Relaxed structures: SrZn3

Films of SrZn3 with (11-20) faces were cut to different thicknesses. Each has the bulk's composition, and bare surfaces. The in-plane lattice was held at the bulk's, and all atoms relaxed.

SrZn3 (R-3m), relaxed in PBEsol:
{"group": "R-3m", "cell": {"a": 4.306, "c": 16.377}, "sites": [["Sr", "3a", 0, 0, 0], ["Zn", "3b", 0, 0, 0.5], ["Zn", "6c", 0, 0, 0.1957]]}

SrZn3 (R-3m), relaxed in r2SCAN+SOC:
{"group": "R-3m", "cell": {"a": 4.333, "c": 16.621}, "sites": [["Sr", "3a", 0, 0, 0], ["Zn", "3b", 0, 0, 0.5], ["Zn", "6c", 0, 0, 0.1948]]}

The (11-20) surface of SrZn3 (R-3m), 4.3 Å film, relaxed in r2SCAN:
8
Lattice="7.4656 -0.0312 0 -2.4121 5.5804 0 0 0 15.1526" pbc="T T F"
Zn 4.853 0.638 6.488
Zn -1.206 2.79 6.461
Sr 2.527 2.775 6.473
Zn 0.201 4.912 6.488
Sr 0 0 8.679
Zn 3.733 -0.016 8.691
Zn 5.14 2.106 8.664
Zn -0.086 3.443 8.664

The (11-20) surface of SrZn3 (R-3m), 4.3 Å film, relaxed in PBEsol:
8
Lattice="7.3842 0.0011 0 -2.3619 5.5138 0 0 0 15.1526" pbc="T T F"
Zn 4.827 0.629 6.467
Zn -1.181 2.757 6.467
Zn 0.196 4.886 6.467
Sr 2.511 2.757 6.556
Sr 0 0 8.597
Zn 3.692 0.001 8.685
Zn 5.069 2.129 8.686
Zn -0.046 3.386 8.686

The (11-20) surface of SrZn3 (R-3m), 4.3 Å film, relaxed in r2SCAN+SOC:
8
Lattice="7.4649 -0.0313 0 -2.4119 5.5799 0 0 0 15.1526" pbc="T T F"
Zn 4.851 0.639 6.49
Zn -1.206 2.79 6.46
Sr 2.527 2.774 6.473
Zn 0.202 4.91 6.49
Sr 0 0 8.68
Zn 3.732 -0.016 8.693
Zn 5.141 2.104 8.663
Zn -0.088 3.445 8.663

The (11-20) surface of SrZn3 (R-3m), 6.5 Å film, relaxed in r2SCAN:
12
Lattice="7.4656 -0.0312 0 -2.4121 5.5804 0 0 0 17.3051" pbc="T T F"
Sr 2.527 2.775 6.379
Zn 4.858 0.632 6.463
Zn -1.206 2.79 6.535
Zn 0.196 4.918 6.463
Sr 0 0 8.653
Zn 3.733 -0.016 8.653
Zn 4.962 2.228 8.653
Zn 0.092 3.321 8.653
Zn 4.858 0.632 10.842
Zn -1.206 2.79 10.77
Zn 0.196 4.918 10.842
Sr 2.527 2.775 10.927

The (11-20) surface of SrZn3 (R-3m), 6.5 Å film, relaxed in PBEsol:
12
Lattice="7.3842 0.0011 0 -2.3619 5.5138 0 0 0 17.3051" pbc="T T F"
Sr 2.511 2.757 6.446
Zn 4.826 0.632 6.464
Zn -1.181 2.757 6.527
Zn 0.197 4.883 6.464
Sr 0 0 8.653
Zn 3.692 0.001 8.653
Zn 4.919 2.235 8.653
Zn 0.104 3.28 8.653
Zn 4.826 0.632 10.841
Zn -1.181 2.757 10.778
Zn 0.197 4.883 10.841
Sr 2.511 2.757 10.859

The (11-20) surface of SrZn3 (R-3m), 6.5 Å film, relaxed in r2SCAN+SOC:
12
Lattice="7.4649 -0.0313 0 -2.4119 5.5799 0 0 0 17.3051" pbc="T T F"
Sr 2.527 2.774 6.378
Zn 4.857 0.632 6.463
Zn -1.206 2.79 6.535
Zn 0.196 4.917 6.463
Sr 0 0 8.653
Zn 3.732 -0.016 8.653
Zn 4.962 2.227 8.653
Zn 0.091 3.321 8.653
Zn 4.857 0.632 10.842
Zn -1.206 2.79 10.77
Zn 0.196 4.917 10.842
Sr 2.527 2.774 10.927

The (11-20) surface of SrZn3 (R-3m), 8.6 Å film, relaxed in r2SCAN:
16
Lattice="7.4656 -0.0312 0 -2.4121 5.5804 0 0 0 19.4577" pbc="T T F"
Sr 2.527 2.775 6.302
Zn 4.822 0.647 6.486
Zn -1.206 2.79 6.472
Zn 0.232 4.902 6.486
Sr 0 0 8.616
Zn 5.006 2.185 8.612
Zn 0.048 3.364 8.612
Zn 3.733 -0.016 8.723
Zn -1.206 2.79 10.735
Zn 4.987 0.558 10.846
Sr 2.527 2.775 10.841
Zn 0.067 4.991 10.846
Zn 3.733 -0.016 12.986
Zn 5.171 2.097 12.972
Zn -0.117 3.453 12.972
Sr 0 0 13.155

The (11-20) surface of SrZn3 (R-3m), 8.6 Å film, relaxed in PBEsol:
16
Lattice="7.3842 0.0011 0 -2.3619 5.5138 0 0 0 19.4577" pbc="T T F"
Sr 2.511 2.757 6.372
Zn 4.79 0.649 6.484
Zn -1.181 2.757 6.473
Zn 0.233 4.866 6.484
Sr 0 0 8.63
Zn 4.952 2.197 8.62
Zn 0.07 3.318 8.62
Zn 3.692 0.001 8.717
Zn -1.181 2.757 10.741
Zn 4.943 0.561 10.838
Sr 2.511 2.757 10.828
Zn 0.079 4.953 10.838
Zn 3.692 0.001 12.985
Zn 5.106 2.11 12.974
Zn -0.083 3.405 12.974
Sr 0 0 13.085

The (11-20) surface of SrZn3 (R-3m), 8.6 Å film, relaxed in r2SCAN+SOC:
16
Lattice="7.4649 -0.0313 0 -2.4119 5.5799 0 0 0 19.4577" pbc="T T F"
Sr 2.527 2.774 6.301
Zn 4.82 0.647 6.485
Zn -1.206 2.79 6.474
Zn 0.233 4.901 6.485
Sr 0 0 8.614
Zn 5.005 2.185 8.613
Zn 0.048 3.364 8.613
Zn 3.732 -0.016 8.723
Zn -1.206 2.79 10.735
Zn 4.986 0.559 10.845
Sr 2.527 2.774 10.844
Zn 0.067 4.99 10.845
Zn 3.732 -0.016 12.983
Zn 5.171 2.096 12.973
Zn -0.118 3.453 12.973
Sr 0 0 13.157
